Crystal record: C10H12As2O8S2 (P-1)

This crystal was modelled from C10H12N2O8S2 (P-1) by replacing N by As.

How was it computed?
Structure relaxed by r2SCAN+D3(BJ) in our DFT code. Also run on that structure: the hybrid HISS (our DFT code). Relaxed separately: rVV10 (our DFT code).

Computing times, on virtual CPUs of a shared AMD EPYC server
Method | k-points | One run
r2SCAN+D3(BJ) (our DFT code) | 3×3×3 | 78 s on 1 CPU
r2SCAN+D3(BJ) (VASP) | 3×3×3 | not given
rVV10 (our DFT code) | 3×3×3 | 55 s on 1 CPU
r2SCAN (VASP) | 3×3×3 | not given
HISS (our DFT code) | 3×3×3 | 80 s on 2 CPUs
HSE06+D3(BJ) (our DFT code) | 3×3×3 | 69 s on 2 CPUs
One run is the wall time to compute the 34-atom cell from scratch, at fixed geometry with those k-points, plus any analysis of its bands, orbitals and charges, which differs between methods. Semilocal runs correct the energies, forces and stresses of HISS (our DFT code) and HSE06+D3(BJ) (our DFT code) for a coarse k-mesh, and a single run's time leaves them out.

An atom moved by 2.8 Å as the cell relaxed, so its bonds may not be those that it was built with. The cell's proportions changed by 69% as it relaxed. The formation energy's elemental references include diamond-cubic C and the S8 molecule. HISS is a doubly range-separated hybrid on PBE, with exact exchange only at middle range.

What does the calculation predict?
Method | Band gap (eV) | Formation energy (eV/atom) | Volume per atom (Å³) | Harmonic-mean electron mass (m_e)
r2SCAN+D3(BJ) | 1.39 | −0.401 | 10.45 | 1.417
HISS | 1.95 | n/a | n/a | 1.278
rVV10 | 1.19 | −0.406 | 10.62 | n/a

In r2SCAN+D3(BJ) the gap is indirect; the valence edge is mainly C p; the conduction edge is mainly C p.

Where are the atoms?
Triclinic, P-1 (No. 2), with a = 6.692 Å, b = 7.809 Å, c = 8.437 Å, α = 116.9°, β = 93.3°, γ = 110.7°
H 2i (0.195, 0.325, 0.001), 2i (0.081, 0.235, 0.227), 2i (0.723, 0.182, 0.288), 2i (0.459, 0.256, 0.163), 2i (0.525, 0.685, 0.099), 2i (0.008, 0.836, 0.507)
C 2i (0.046, 0.339, 0.036), 2i (0.968, 0.263, 0.155), 2i (0.765, 0.233, 0.189), 2i (0.601, 0.265, 0.106), 2i (0.390, 0.699, 0.037)
As 2i (0.159, 0.688, 0.158)
O 2i (0.472, 0.637, 0.376), 2i (0.144, 0.283, 0.539), 2i (0.301, 0.074, 0.317), 2i (0.248, 0.035, 0.584)
S 2i (0.317, 0.184, 0.515)